Relaxed structures: InGa3N2As2

In InGa3N2As2, one In atom in 4 was replaced by Si or Sn. All runs used one cell of 32 atoms, in which the atoms and the lattice relaxed.

InGa3N2As2 (Cmm2), relaxed in r2SCAN:
{"group": "Cmm2", "cell": {"a": 7.272, "b": 7.443, "c": 5.193}, "sites": [["As", "4d", 0.2398, 0.5, 0.7347], ["Ga", "2b", 0, 0.5, 0.0575], ["Ga", "4c", 0.25, 0.25, 0.4505], ["In", "2a", 0, 0, 0.0549], ["N", "4e", 0, 0.2662, 0.2585]]}

InGa3N2As2 (Cmm2), relaxed in HSE06:
{"group": "Cmm2", "cell": {"a": 7.281, "b": 7.437, "c": 5.193}, "sites": [["As", "4d", 0.2393, 0.5, 0.7357], ["Ga", "2b", 0, 0.5, 0.0592], ["Ga", "4c", 0.25, 0.25, 0.4498], ["In", "2a", 0, 0, 0.053], ["N", "4e", 0, 0.2652, 0.2584]]}

Si substituting for In in InGa3N2As2 (Cmm2), 1 in 4, relaxed in r2SCAN:
{"group": "Fmm2", "cell": {"a": 14.573, "b": 14.782, "c": 10.252}, "sites": [["As", "8d", 0.1205, 0, 0.1175], ["As", "8d", 0.1333, 0, 0.6272], ["As", "16e", 0.1208, 0.2472, 0.6366], ["Ga", "8c", 0, 0.2477, 0.4791], ["Ga", "8d", 0.2487, 0, 0.9684], ["Ga", "16e", 0.1234, 0.124, 0.2724], ["Ga", "16e", 0.1256, 0.119, 0.7792], ["In", "4a", 0, 0, 0.4727], ["In", "8b", 0.25, 0.25, 0.4711], ["N", "8c", 0, 0.1067, 0.8831], ["N", "8c", 0, 0.1344, 0.3698], ["N", "16e", 0.2482, 0.116, 0.3678], ["Si", "4a", 0, 0, 0.9706]]}

Si substituting for In in InGa3N2As2 (Cmm2), 1 in 4, relaxed in PBEsol:
{"group": "Fmm2", "cell": {"a": 14.547, "b": 14.728, "c": 10.241}, "sites": [["As", "8d", 0.1208, 0, 0.1179], ["As", "8d", 0.1335, 0, 0.6272], ["As", "16e", 0.1201, 0.2474, 0.636], ["Ga", "8c", 0, 0.2492, 0.9764], ["Ga", "8d", 0.2485, 0, 0.9678], ["Ga", "16e", 0.1233, 0.1242, 0.2733], ["Ga", "16e", 0.1256, 0.1194, 0.7796], ["In", "4a", 0, 0, 0.4725], ["In", "8b", 0.25, 0.25, 0.4719], ["N", "8c", 0, 0.1079, 0.8836], ["N", "8c", 0, 0.135, 0.3699], ["N", "16e", 0.2482, 0.1163, 0.3677], ["Si", "4a", 0, 0, 0.9715]]}

Si substituting for In in InGa3N2As2 (Cmm2), 1 in 4, relaxed in HSE06:
{"group": "Fmm2", "cell": {"a": 14.557, "b": 14.788, "c": 10.263}, "sites": [["As", "8d", 0.1204, 0, 0.1169], ["As", "8d", 0.1335, 0, 0.6273], ["As", "16e", 0.1207, 0.2472, 0.6365], ["Ga", "8c", 0, 0.2467, 0.4783], ["Ga", "8d", 0.2488, 0, 0.9674], ["Ga", "16e", 0.1234, 0.1238, 0.2727], ["Ga", "16e", 0.1254, 0.119, 0.78], ["In", "4a", 0, 0, 0.4734], ["In", "8b", 0.25, 0.25, 0.4714], ["N", "8c", 0, 0.1066, 0.8829], ["N", "8c", 0, 0.1336, 0.3698], ["N", "16e", 0.2481, 0.1164, 0.368], ["Si", "4a", 0, 0, 0.9698]]}

Sn substituting for In in InGa3N2As2 (Cmm2), 1 in 4, relaxed in r2SCAN:
{"group": "Fmm2", "cell": {"a": 14.663, "b": 14.879, "c": 10.35}, "sites": [["As", "8d", 0.1309, 0, 0.6309], ["As", "8d", 0.132, 0, 0.1309], ["As", "16e", 0.1199, 0.2497, 0.6325], ["Ga", "8c", 0, 0.2499, 0.4732], ["Ga", "8d", 0.2484, 0, 0.4682], ["Ga", "16e", 0.1237, 0.126, 0.276], ["Ga", "16e", 0.1273, 0.1242, 0.7746], ["In", "4a", 0, 0, 0.4735], ["In", "8b", 0.25, 0.25, 0.4729], ["N", "8c", 0, 0.1287, 0.8732], ["N", "8c", 0, 0.1335, 0.3709], ["N", "16e", 0.2486, 0.1168, 0.3695], ["Sn", "4a", 0, 0, 0.9761]]}

Sn substituting for In in InGa3N2As2 (Cmm2), 1 in 4, relaxed in PBEsol:
{"group": "Fmm2", "cell": {"a": 14.621, "b": 14.854, "c": 10.342}, "sites": [["As", "8d", 0.1314, 0, 0.6309], ["As", "8d", 0.1332, 0, 0.1312], ["As", "16e", 0.1194, 0.2496, 0.6324], ["Ga", "8c", 0, 0.25, 0.972], ["Ga", "8d", 0.2482, 0, 0.4668], ["Ga", "16e", 0.1237, 0.1261, 0.2764], ["Ga", "16e", 0.127, 0.1242, 0.7752], ["In", "4a", 0, 0, 0.4737], ["In", "8b", 0.25, 0.25, 0.4731], ["N", "8c", 0, 0.1288, 0.873], ["N", "8c", 0, 0.1333, 0.3708], ["N", "16e", 0.2487, 0.1171, 0.3693], ["Sn", "4a", 0, 0, 0.9772]]}

Sn substituting for In in InGa3N2As2 (Cmm2), 1 in 4, relaxed in HSE06:
{"group": "Fmm2", "cell": {"a": 14.65, "b": 14.872, "c": 10.364}, "sites": [["As", "8d", 0.1312, 0, 0.6307], ["As", "8d", 0.1322, 0, 0.1304], ["As", "16e", 0.1197, 0.2497, 0.6322], ["Ga", "8c", 0, 0.2499, 0.472], ["Ga", "8d", 0.2483, 0, 0.4669], ["Ga", "16e", 0.1236, 0.126, 0.2764], ["Ga", "16e", 0.1273, 0.1241, 0.7751], ["In", "4a", 0, 0, 0.4741], ["In", "8b", 0.25, 0.25, 0.4734], ["N", "8c", 0, 0.1279, 0.8736], ["N", "8c", 0, 0.133, 0.371], ["N", "16e", 0.2486, 0.1173, 0.3696], ["Sn", "4a", 0, 0, 0.9764]]}
